Relaxed structures: Au2Ag3

In Au2Ag3, every Ag atom was replaced by Mg or Cd. Each began in the structure of Au2Ag3, and the atoms and the lattice relaxed within its symmetry.

Au2Ag3 (R-3m), relaxed in LDA (VASP):
{"group": "R-3m", "cell": {"a": 2.835, "c": 35.069}, "sites": [["Ag", "3a", 0, 0, 0], ["Ag", "6c", 0, 0, 0.1994], ["Au", "6c", 0, 0, 0.4001]]}

Au2Ag3 (R-3m), relaxed in r2SCAN+rVV10 (our DFT code):
{"group": "R-3m", "cell": {"a": 2.873, "c": 35.682}, "sites": [["Ag", "3a", 0, 0, 0], ["Ag", "6c", 0, 0, 0.1995], ["Au", "6c", 0, 0, 0.4]]}

Au2Ag3 (R-3m), relaxed in MS0 (VASP):
{"group": "R-3m", "cell": {"a": 2.861, "c": 35.567}, "sites": [["Ag", "3a", 0, 0, 0], ["Ag", "6c", 0, 0, 0.1997], ["Au", "6c", 0, 0, 0.3999]]}

Au2Ag3 (R-3m), relaxed in HSE06 (our DFT code):
{"group": "R-3m", "cell": {"a": 2.931, "c": 35.493}, "sites": [["Ag", "3a", 0, 0, 0], ["Ag", "6c", 0, 0, 0.1998], ["Au", "6c", 0, 0, 0.3999]]}

Au2Ag3 (R-3m), relaxed in optB88-vdW (CP2K):
{"group": "R-3m", "cell": {"a": 2.921, "c": 36.348}, "sites": [["Ag", "3a", 0, 0, 0], ["Ag", "6c", 0, 0, 0.1996], ["Au", "6c", 0, 0, 0.3999]]}

Au2Mg3 (R-3m), unstable to distortion according to a learned potential, relaxed in MS0 (VASP):
{"group": "R-3m", "cell": {"a": 3.21, "c": 32.696}, "sites": [["Au", "6c", 0, 0, 0.3969], ["Mg", "3a", 0, 0, 0], ["Mg", "6c", 0, 0, 0.2076]]}

Au2Cd3 (R-3m), unstable to distortion according to a learned potential, relaxed in PBEsol (our DFT code):
{"group": "R-3m", "cell": {"a": 3.014, "c": 35.646}, "sites": [["Au", "6c", 0, 0, 0.3983], ["Cd", "3a", 0, 0, 0], ["Cd", "6c", 0, 0, 0.2028]]}

Au2Cd3 (R-3m), unstable to distortion according to a learned potential, relaxed in LDA (VASP):
{"group": "R-3m", "cell": {"a": 2.983, "c": 35.386}, "sites": [["Au", "6c", 0, 0, 0.3984], ["Cd", "3a", 0, 0, 0], ["Cd", "6c", 0, 0, 0.2026]]}

Au2Cd3 (R-3m), unstable to distortion according to a learned potential, relaxed in r2SCAN+rVV10 (our DFT code):
{"group": "R-3m", "cell": {"a": 3.034, "c": 35.631}, "sites": [["Au", "6c", 0, 0, 0.3982], ["Cd", "3a", 0, 0, 0], ["Cd", "6c", 0, 0, 0.2029]]}

Au2Cd3 (R-3m), unstable to distortion according to a learned potential, relaxed in MS0 (VASP):
{"group": "R-3m", "cell": {"a": 3.019, "c": 35.729}, "sites": [["Au", "6c", 0, 0, 0.3981], ["Cd", "3a", 0, 0, 0], ["Cd", "6c", 0, 0, 0.2031]]}

Au2Cd3 (R-3m), unstable to distortion according to a learned potential, relaxed in HSE06 (our DFT code):
{"group": "R-3m", "cell": {"a": 3.063, "c": 36.128}, "sites": [["Au", "6c", 0, 0, 0.398], ["Cd", "3a", 0, 0, 0], ["Cd", "6c", 0, 0, 0.2033]]}

Au2Cd3 (R-3m), unstable to distortion according to a learned potential, relaxed in optB88-vdW (CP2K):
{"group": "R-3m", "cell": {"a": 3.104, "c": 36.259}, "sites": [["Au", "6c", 0, 0, 0.3979], ["Cd", "3a", 0, 0, 0], ["Cd", "6c", 0, 0, 0.2033]]}

Au2Mg3 (R-3m), held on the lattice of Au2Ag3, relaxed in r2SCAN (our DFT code):
{"group": "R-3m", "cell": {"a": 2.89, "c": 35.957}, "sites": [["Au", "6c", 0, 0, 0.3977], ["Mg", "3a", 0, 0, 0], ["Mg", "6c", 0, 0, 0.2043]]}

Au2Mg3 (R-3m), held on the lattice of Au2Ag3, relaxed in PBEsol (our DFT code):
{"group": "R-3m", "cell": {"a": 2.862, "c": 35.441}, "sites": [["Au", "6c", 0, 0, 0.3979], ["Mg", "3a", 0, 0, 0], ["Mg", "6c", 0, 0, 0.2039]]}

Au2Mg3 (R-3m), held on the lattice of Au2Ag3, relaxed in MS0 (VASP):
{"group": "R-3m", "cell": {"a": 2.861, "c": 35.568}, "sites": [["Au", "6c", 0, 0, 0.3975], ["Mg", "3a", 0, 0, 0], ["Mg", "6c", 0, 0, 0.2047]]}
